Relaxed structures: Ga2Al2As3Sb

In Ga2Al2As3Sb, a fraction x of the Al atoms was replaced by In. Every composition used one cell of 16 atoms with 4 of these sites, and the atoms and the lattice relaxed.

Ga2Al2As3Sb (Cmm2), relaxed in r2SCAN (VASP):
{"group": "Cmm2", "cell": {"a": 8.196, "b": 8.207, "c": 5.792}, "sites": [["Al", "4e", 0, 0.2608, 0.0093], ["As", "2b", 0, 0.5, 0.7482], ["As", "4c", 0.25, 0.25, 0.2489], ["Ga", "4d", 0.2432, 0.5, 0.4916], ["Sb", "2a", 0, 0, 0.7524]]}

Ga2Al2As3Sb (Cmm2), relaxed in PBEsol (VASP):
{"group": "Cmm2", "cell": {"a": 8.19, "b": 8.196, "c": 5.788}, "sites": [["Al", "4e", 0, 0.261, 0.0092], ["As", "2b", 0, 0.5, 0.7468], ["As", "4c", 0.25, 0.25, 0.2497], ["Ga", "4d", 0.2434, 0.5, 0.4916], ["Sb", "2a", 0, 0, 0.7523]]}

Ga4Al3InAs6Sb2 (Cm), relaxed in PBEsol (VASP):
{"group": "Cm", "cell": {"a": 14.304, "b": 8.258, "c": 8.255, "beta": 125.16}, "sites": [["Al", "2a", 0.0041, 0, 0.2653], ["Al", "2a", 0.0043, 0, 0.7447], ["Al", "2a", 0.0056, 0.5, 0.7661], ["As", "2a", 0.3682, 0, 0.8574], ["As", "2a", 0.3736, 0.5, 0.3745], ["As", "4b", 0.1249, 0.2496, 0.8754], ["As", "4b", 0.1295, 0.2402, 0.3796], ["Ga", "4b", 0.2455, 0.2433, 0.7455], ["Ga", "4b", 0.2463, 0.2568, 0.2459], ["In", "2a", 0.0042, 0.5, 0.2423], ["Sb", "2a", 0.3723, 0, 0.3807], ["Sb", "2a", 0.3754, 0.5, 0.8763]]}

Ga2AlInAs3Sb (Cm), relaxed in r2SCAN (VASP):
{"group": "Cm", "cell": {"a": 8.333, "b": 8.342, "c": 5.91, "beta": 90.19}, "sites": [["Al", "2a", 0.2396, 0.5, 0.0102], ["As", "2a", 0.0098, 0.5, 0.7383], ["As", "4b", 0.2495, 0.2597, 0.2585], ["Ga", "4b", 0.0007, 0.2572, 0.4921], ["In", "2a", 0.2597, 0, 0.0077], ["Sb", "2a", 0.4905, 0.5, 0.7426]]}

Ga2AlInAs3Sb (Cm), relaxed in PBEsol (VASP):
{"group": "Cm", "cell": {"a": 8.313, "b": 8.326, "c": 5.903, "beta": 90.18}, "sites": [["Al", "2a", 0.2393, 0.5, 0.0105], ["As", "2a", 0.0095, 0.5, 0.7374], ["As", "4b", 0.2496, 0.2591, 0.2589], ["Ga", "4b", 0.0008, 0.257, 0.492], ["In", "2a", 0.2599, 0, 0.0074], ["Sb", "2a", 0.4904, 0.5, 0.7427]]}

Ga4AlIn3As6Sb2 (Cm), relaxed in PBEsol (VASP):
{"group": "Cm", "cell": {"a": 14.563, "b": 8.401, "c": 8.371, "beta": 125.0}, "sites": [["Al", "2a", 0.005, 0, 0.2645], ["As", "2a", 0.3641, 0, 0.8643], ["As", "2a", 0.3694, 0.5, 0.3598], ["As", "4b", 0.1294, 0.2408, 0.3795], ["As", "4b", 0.1343, 0.2494, 0.8845], ["Ga", "4b", 0.246, 0.2424, 0.7453], ["Ga", "4b", 0.2463, 0.2581, 0.2461], ["In", "2a", 0.0032, 0, 0.7442], ["In", "2a", 0.0049, 0.5, 0.2461], ["In", "2a", 0.005, 0.5, 0.7644], ["Sb", "2a", 0.3661, 0, 0.3668], ["Sb", "2a", 0.3703, 0.5, 0.8793]]}

Ga2In2As3Sb (Cmm2), relaxed in PBEsol (VASP):
{"group": "Cmm2", "cell": {"a": 8.427, "b": 8.474, "c": 6.022}, "sites": [["As", "2b", 0, 0.5, 0.2706], ["As", "4c", 0.25, 0.25, 0.7317], ["Ga", "4e", 0, 0.2586, 0.5074], ["In", "4d", 0.242, 0.5, 0.9909], ["Sb", "2a", 0, 0, 0.2695]]}
